Relaxed structures: TiS2

In a sheet of TiS2, every S atom was replaced by O, Se or Te. Each began in the structure of TiS2, and the atoms and the in-plane lattice relaxed within its symmetry.

A sheet of TiS2, relaxed in PBE (VASP):
3
Lattice="3.4122 0 0 -1.7061 2.9551 0 0 0 15.8579" pbc="T T F"
S 0 1.97 6.508
Ti 0 0 7.929
S 1.706 0.985 9.35

A sheet of TiS2, relaxed in revPBE (GPAW):
3
Lattice="3.4406 0 0 -1.7203 2.9797 0 0 0 15.8579" pbc="T T F"
S 0 1.986 6.505
Ti 0 0 7.929
S 1.72 0.993 9.353

A sheet of TiS2, relaxed in PBE+SOC (SIESTA):
3
Lattice="3.4214 0 0 -1.7107 2.9631 0 0 0 15.8579" pbc="T T F"
S 0 1.975 6.496
Ti 0 0 7.929
S 1.711 0.988 9.362

A sheet of TiO2, relaxed in PBE (VASP):
3
Lattice="2.9928 0 0 -1.4964 2.5919 0 0 0 15.3441" pbc="T T F"
O 0 1.728 6.706
Ti 0 0 7.672
O 1.496 0.864 8.638

A sheet of TiO2, relaxed in r2SCAN (VASP):
3
Lattice="2.9791 0 0 -1.4895 2.58 0 0 0 15.3441" pbc="T T F"
O 0 1.72 6.715
Ti 0 0 7.672
O 1.49 0.86 8.629

A sheet of TiSe2, relaxed in r2SCAN (VASP):
3
Lattice="3.5624 0 0 -1.7812 3.0851 0 0 0 16.0325" pbc="T T F"
Se 0 2.057 6.498
Ti 0 0 8.016
Se 1.781 1.028 9.535

A sheet of TiTe2, relaxed in PBE (VASP):
3
Lattice="3.7508 0 0 -1.8754 3.2483 0 0 0 16.3055" pbc="T T F"
Te 0 2.166 6.408
Ti 0 0 8.153
Te 1.875 1.083 9.898

A sheet of TiTe2, relaxed in revPBE (GPAW):
3
Lattice="3.7809 0 0 -1.8904 3.2744 0 0 0 16.3055" pbc="T T F"
Te 0 2.183 6.407
Ti 0 0 8.153
Te 1.89 1.091 9.899

A sheet of TiTe2, relaxed in PBE+SOC (SIESTA):
3
Lattice="3.7963 0 0 -1.8981 3.2877 0 0 0 16.3055" pbc="T T F"
Te 0 2.192 6.401
Ti 0 0 8.153
Te 1.898 1.096 9.905

A sheet of TiSe2, held on the lattice of TiS2, relaxed in PBE (VASP):
3
Lattice="3.412 0 0 -1.706 2.9549 0 0 0 15.8579" pbc="T T F"
Se 0 1.97 6.323
Ti 0 0 7.929
Se 1.706 0.985 9.535

A sheet of TiSe2, held on the lattice of TiS2, relaxed in r2SCAN (VASP):
3
Lattice="3.4262 0 0 -1.7131 2.9672 0 0 0 15.8579" pbc="T T F"
Se 0 1.978 6.353
Ti 0 0 7.929
Se 1.713 0.989 9.505
